Relaxed structures: Zr3Nb2MoN6

One point defect at a time was put into Zr3Nb2MoN6: N vacancy (site 2 of 3); Mo-on-Zr antisite (site 2 of 2); Mo vacancy. The perfect cell has 48 atoms. Its lattice was held, and the atoms relaxed.

A neutral N vacancy (site 2 of 3) in Zr3Nb2MoN6 (P-6m2), 48-atom cell, relaxed in r2SCAN:
{"group": "P3m1", "cell": {"a": 6.083, "c": 16.735}, "sites": [["Mo", "1c", "2/3", "1/3", 0.5003], ["Mo", "3d", 0.1665, 0.3331, 0.5005], ["N", "1a", 0, 0, 0.0861], ["N", "1a", 0, 0, 0.2461], ["N", "1a", 0, 0, 0.4233], ["N", "1a", 0, 0, 0.5769], ["N", "1a", 0, 0, 0.9103], ["N", "3d", 0, 0.5, 0.4234], ["N", "3d", 0.0023, 0.5011, 0.5772], ["N", "3d", 0.5, 0.0001, 0.2462], ["N", "3d", 0.5001, 0.0002, 0.9138], ["N", "3d", 0.5003, 0.0006, 0.0863], ["N", "3d", 0.501, 0.0021, 0.7545], ["Nb", "1c", "2/3", "1/3", 0.1662], ["Nb", "1c", "2/3", "1/3", 0.8331], ["Nb", "3d", 0.1669, 0.3337, 0.1662], ["Nb", "3d", 0.169, 0.3381, 0.8328], ["Zr", "1b", "1/3", "2/3", 0.3332], ["Zr", "1b", "1/3", "2/3", 0.6692], ["Zr", "1b", "1/3", "2/3", 0.9997], ["Zr", "3d", 0.3322, 0.1661, 0.9986], ["Zr", "3d", 0.3328, 0.1664, 0.333], ["Zr", "3d", 0.3369, 0.1685, 0.6684]]}

A neutral N vacancy (site 2 of 3) in Zr3Nb2MoN6 (P-6m2), 48-atom cell, relaxed in PBEsol:
{"group": "P3m1", "cell": {"a": 6.051, "c": 16.542}, "sites": [["Mo", "1c", "2/3", "1/3", 0.4999], ["Mo", "3d", 0.1664, 0.3328, 0.5007], ["N", "1a", 0, 0, 0.0863], ["N", "1a", 0, 0, 0.2466], ["N", "1a", 0, 0, 0.4231], ["N", "1a", 0, 0, 0.578], ["N", "1a", 0, 0, 0.9098], ["N", "3d", 0, 0.5, 0.2467], ["N", "3d", 0, 0.5, 0.9137], ["N", "3d", 0.0003, 0.5002, 0.4228], ["N", "3d", 0.0015, 0.5007, 0.5775], ["N", "3d", 0.5002, 0.0004, 0.0865], ["N", "3d", 0.501, 0.002, 0.7539], ["Nb", "1c", "2/3", "1/3", 0.1665], ["Nb", "1c", "2/3", "1/3", 0.8327], ["Nb", "3d", 0.1668, 0.3336, 0.1666], ["Nb", "3d", 0.169, 0.338, 0.8328], ["Zr", "1b", "1/3", "2/3", 0.3336], ["Zr", "1b", "1/3", "2/3", 0.6685], ["Zr", "1b", "1/3", "2/3", 0.9996], ["Zr", "3d", 0.3324, 0.1662, 0.9985], ["Zr", "3d", 0.3329, 0.1664, 0.3335], ["Zr", "3d", 0.3365, 0.1683, 0.6676]]}

A neutral Mo-on-Zr antisite (site 2 of 2) in Zr3Nb2MoN6 (P-6m2), 48-atom cell, relaxed in r2SCAN:
{"group": "P3m1", "cell": {"a": 6.083, "c": 16.735}, "sites": [["Mo", "1a", 0, 0, 0.3342], ["Mo", "1b", "1/3", "2/3", 0.5024], ["Mo", "3d", 0.3338, 0.1669, 0.4993], ["N", "1c", "2/3", "1/3", 0.087], ["N", "1c", "2/3", "1/3", 0.2474], ["N", "1c", "2/3", "1/3", 0.4211], ["N", "1c", "2/3", "1/3", 0.5754], ["N", "1c", "2/3", "1/3", 0.7533], ["N", "1c", "2/3", "1/3", 0.9134], ["N", "3d", 0.163, 0.326, 0.4212], ["N", "3d", 0.1638, 0.3276, 0.2485], ["N", "3d", 0.1659, 0.3319, 0.5758], ["N", "3d", 0.1667, 0.3334, 0.7533], ["N", "3d", 0.1667, 0.3334, 0.9134], ["N", "3d", 0.1668, 0.3336, 0.0875], ["Nb", "1b", "1/3", "2/3", 0.1664], ["Nb", "1b", "1/3", "2/3", 0.8333], ["Nb", "3d", 0.3327, 0.1663, 0.1673], ["Nb", "3d", 0.3334, 0.1667, 0.8334], ["Zr", "1a", 0, 0, 0.0005], ["Zr", "1a", 0, 0, 0.6666], ["Zr", "3d", 0.0024, 0.5012, 0.3333], ["Zr", "3d", 0.5, 0, 0.0003], ["Zr", "3d", 0.5, 0.0001, 0.6665]]}

A neutral Mo-on-Zr antisite (site 2 of 2) in Zr3Nb2MoN6 (P-6m2), 48-atom cell, relaxed in PBEsol:
{"group": "P3m1", "cell": {"a": 6.051, "c": 16.542}, "sites": [["Mo", "1a", 0, 0, 0.334], ["Mo", "1b", "1/3", "2/3", 0.5027], ["Mo", "3d", 0.3333, 0.1667, 0.4992], ["N", "1c", "2/3", "1/3", 0.0873], ["N", "1c", "2/3", "1/3", 0.2478], ["N", "1c", "2/3", "1/3", 0.4209], ["N", "1c", "2/3", "1/3", 0.5758], ["N", "1c", "2/3", "1/3", 0.7527], ["N", "1c", "2/3", "1/3", 0.9132], ["N", "3d", 0.1618, 0.3236, 0.4203], ["N", "3d", 0.1634, 0.3267, 0.2492], ["N", "3d", 0.1658, 0.3316, 0.5762], ["N", "3d", 0.1667, 0.3333, 0.7528], ["N", "3d", 0.1667, 0.3334, 0.9132], ["N", "3d", 0.1669, 0.3337, 0.0879], ["Nb", "1b", "1/3", "2/3", 0.1671], ["Nb", "1b", "1/3", "2/3", 0.8329], ["Nb", "3d", 0.3328, 0.1664, 0.1677], ["Nb", "3d", 0.3334, 0.1667, 0.833], ["Zr", "1a", 0, 0, 0.0006], ["Zr", "1a", 0, 0, 0.6661], ["Zr", "3d", 0, 0.5, 0.0005], ["Zr", "3d", 0.0001, 0.5, 0.6659], ["Zr", "3d", 0.0015, 0.5008, 0.334]]}

A neutral Mo vacancy in Zr3Nb2MoN6 (P-6m2), 48-atom cell, relaxed in r2SCAN:
{"group": "P-6m2", "cell": {"a": 6.083, "c": 16.735}, "sites": [["Mo", "3k", 0.1713, 0.3426, 0.5], ["N", "2g", 0, 0, 0.0884], ["N", "2g", 0, 0, 0.2505], ["N", "2g", 0, 0, 0.424], ["N", "6n", 0.0003, 0.5001, 0.0883], ["N", "6n", 0.0176, 0.5088, 0.4214], ["N", "6n", 0.5016, 0.0033, 0.2493], ["Nb", "2i", "2/3", "1/3", 0.1687], ["Nb", "6n", 0.166, 0.332, 0.1692], ["Zr", "1c", "1/3", "2/3", 0], ["Zr", "2h", "1/3", "2/3", 0.3347], ["Zr", "3j", 0.3337, 0.1669, 0], ["Zr", "6n", 0.3385, 0.1693, 0.3399]]}

A neutral Mo vacancy in Zr3Nb2MoN6 (P-6m2), 48-atom cell, relaxed in PBEsol:
{"group": "P-6m2", "cell": {"a": 6.051, "c": 16.542}, "sites": [["Mo", "3k", 0.1713, 0.3425, 0.5], ["N", "2g", 0, 0, 0.0884], ["N", "2g", 0, 0, 0.2505], ["N", "2g", 0, 0, 0.424], ["N", "6n", 0.0003, 0.5002, 0.0883], ["N", "6n", 0.0162, 0.5081, 0.4217], ["N", "6n", 0.5018, 0.0036, 0.2492], ["Nb", "2i", "2/3", "1/3", 0.1686], ["Nb", "6n", 0.1661, 0.3322, 0.1691], ["Zr", "1c", "1/3", "2/3", 0], ["Zr", "2h", "1/3", "2/3", 0.3345], ["Zr", "3j", 0.3336, 0.1668, 0], ["Zr", "6n", 0.3374, 0.1687, 0.3398]]}
